PtPd2Ni6 (C2/m)

This crystal was built from FePd2Ni6 (C2/m) by replacing Fe by Pt.

Structure relaxed by PBEsol in the program Quantum ESPRESSO. Also run on that structure: r2SCAN (VASP). Relaxed separately: the machine-learned potential PET-OMat-S.

Computing times, on virtual CPUs of a shared Intel Xeon server
Method | k-points | One run
PBEsol (Quantum ESPRESSO) | 9×9×6 | 6.1 min on 16 CPUs
r2SCAN (VASP) | 9×9×6 | not given
PET-OMat-S | n/a | under 1 s on 1 CPU
PBEsol+DMFT (w2dynamics) | 10×10×6 | not given
One run is the wall time to compute the 9-atom cell from scratch, at fixed geometry with those k-points, plus any analysis of its bands, orbitals and charges, which differs between methods. DMFT's k-points and times are for primitive cells, which can have fewer atoms, and one run covers its bands and all the iterations of its loop.

The density of states is a broadened average over interpolated bands, and can be 20% or more from the value at the Fermi level itself. The spins were started parallel, and another order may lie lower.

Property | Method and value
Formation energy (eV/atom) | PBEsol gives 0.019, PET-OMat-S gives 0.007
Spin moment per atom (μB) | PBEsol gives 0.59, r2SCAN gives 0.62
Volume per atom (Å³) | PBEsol gives 11.99, PET-OMat-S gives 12.46
Bulk modulus (GPa) | PET-OMat-S gives 194
Density of states at E_F (states/eV per atom) | PBEsol gives 1.60, r2SCAN gives 1.17

It has no band gap in PBEsol, and the states at the Fermi level are mainly Ni d. Dynamical mean-field theory (PBEsol+DMFT in w2dynamics; U = 8.5 eV and J = 0.93 eV on Ni d; U = 5.1 eV and J = 0.7 eV on Pd d) describes the paramagnet at 600 K. Such results depend on U and J. The paramagnet is a Fermi liquid. It has a mass enhancement of 2.3 and no large unscreened d moment.

At 0 K, PET-OMat-S finds no imaginary vibration in a supercell of 72 atoms.

The crystal is monoclinic (C2/m). Its primitive cell in extended XYZ format, in Å:
9
Lattice="5.3396 -1.8222 0.0079 5.3396 1.8222 0.0079 -1.7768 0 5.5433" pbc="T T T"
Pt 0 0 0
Ni 0.082 0 3.741
Ni 8.82 0 1.818
Ni 1.826 0 1.814
Ni 7.076 0 3.745
Ni 3.488 0 0.02
Ni 5.415 0 5.539
Pd 3.509 0 3.662
Pd 5.394 0 1.897